Computed properties of Y4Lu4C3N (C2/m)

Y4Lu4C3N was built from Y8C3N (R-3m) by replacing 50% of the Y by Lu in an ordered pattern.

Method
The geometry is from r2SCAN (our DFT code, 500 eV cutoff) under symmetry constraints. Values from the hybrid HSE06 (our DFT code) and PBEsol (our DFT code) follow a separate relaxation.

Computing times, on virtual CPUs of a shared AMD EPYC server
Method | k-points | One run
r2SCAN (our DFT code) | 6×6×6 | 3.1 min on 1 CPU
r2SCAN (VASP) | 6×6×6 | not given
PBEsol (our DFT code) | 6×6×6 | 1.9 min on 1 CPU
r2SCAN+SOC (our DFT code) | 6×6×6 | 2 min on 4 CPUs
HSE12s (our DFT code) | 6×6×6 | 79 s on 12 CPUs
HSE06 (our DFT code) | 6×6×6 | 80 s on 12 CPUs
One run is the wall time to compute the 12-atom cell from scratch, at fixed geometry with those k-points, plus any analysis of its bands, orbitals and charges, which differs between methods.

The formation energy's elemental references include diamond-cubic C. HSE06 tends to make a metal's bands too wide and its moments too large, so a GGA is often nearer to measurement. The density of states is a broadened average over interpolated bands, and can be 20% or more from the value at the Fermi level itself.

Properties
Property | r2SCAN | HSE06 | PBEsol
Formation energy (eV/atom) | −0.706 | −0.641 | −0.579
Volume per atom (Å³) | 21.21 | 21.36 | 20.52
Density of states within 0.4 eV of E_F (states/eV per atom) | 0.60 | 0.41 | 0.73

It has no band gap in r2SCAN, and the states at the Fermi level are mainly Y d and Lu d. It has none in HSE12s or HSE06 either.

Stability
At 0 K, the machine-learned potential PET-MAD-S 1.6 finds no imaginary vibration at the zone centre.

Structure
The crystal is monoclinic (C2/m). Its primitive cell in extended XYZ format, in Å:
12
Lattice="3.5046 2.056 5.895 -3.5455 2.047 5.9223 -0.0283 -4.0631 5.895" pbc="T T T"
C -0.014 -2.032 2.947
C 1.752 1.028 2.947
C -1.773 1.024 2.961
N -0.035 0.02 8.856
Lu -0.016 0.009 4.245
Lu -0.054 0.031 13.468
Lu 1.714 -0.989 10.11
Lu -1.783 1.029 7.602
Y -0.014 2.047 10.243
Y -0.055 -2.007 7.47
Y -1.779 -1.011 10.243
Y 1.71 1.051 7.47